Relaxed structures: In2Al3As5

In In2Al3As5, one In atom in 6 was replaced by Sn or Hg. All runs used one cell of 30 atoms, in which the atoms and the lattice relaxed.

Sn substituting for In in In2Al3As5 (Cm), 1 in 6, relaxed in PBEsol:
30
Lattice="-5.8092 -0.0012 4.1188 5.801 0.0013 8.2259 2.9068 10.4562 -2.0592" pbc="T T T"
In 0.003 4.105 0.003
As 1.296 6.403 -0.012
Al 0.013 8.501 0.006
As -1.384 0.007 2.056
Al -2.893 1.977 2.063
As -1.583 4.06 2.065
In -2.884 6.346 2.07
In 2.897 6.346 2.051
As -1.361 8.499 2.066
As 4.415 8.504 2.052
Al -2.876 10.452 2.066
Al 0.006 0.004 4.116
As 1.524 1.944 4.116
As -4.281 1.954 4.114
In 0 4.093 4.137
As 1.301 6.4 4.13
Al 0.007 8.501 4.135
Al 5.82 8.498 4.08
As -1.392 0.011 6.174
Al 2.902 1.913 6.171
Al -2.91 1.972 6.175
As 4.223 3.976 6.153
As -1.617 4.059 6.173
Sn 2.959 6.336 6.179
As 4.444 8.58 6.157
Al 0.001 0.044 8.228
As 1.534 1.963 8.229
In 0.013 4.102 8.198
As 1.297 6.403 8.233
As 1.536 10.43 8.23

Hg substituting for In in In2Al3As5 (Cm), 1 in 6, relaxed in PBEsol:
30
Lattice="-5.8494 -0.002 4.115 5.8209 0.002 8.1896 2.9282 10.3283 -2.0575" pbc="T T T"
As 1.326 6.313 -0.012
As -1.598 4.011 2.04
As -1.385 8.384 2.045
As 4.456 8.39 2.045
As -1.388 -0.001 2.056
Al -2.92 1.945 2.058
In 2.909 6.261 2.067
Al -2.908 10.324 2.058
Al 2.935 10.326 2.055
As -4.306 1.927 4.111
As 1.529 1.937 4.102
In 0 4.082 4.104
As 1.324 6.319 4.119
Al -0.005 8.364 4.108
Al 5.837 8.369 4.111
As 1.521 10.322 4.101
As 4.206 4.02 6.13
As 4.451 8.406 6.138
Al -2.929 1.949 6.169
Al 2.931 1.946 6.153
As -1.603 4.008 6.157
Hg 2.959 6.291 6.161
Al 0.01 0.002 8.208
As 1.526 1.945 8.191
In -0.015 4.077 8.232
In 5.814 4.06 8.166
As 1.303 6.316 8.159
Al 5.824 8.382 8.181
As 1.523 10.312 8.191
In 2.882 6.264 10.218
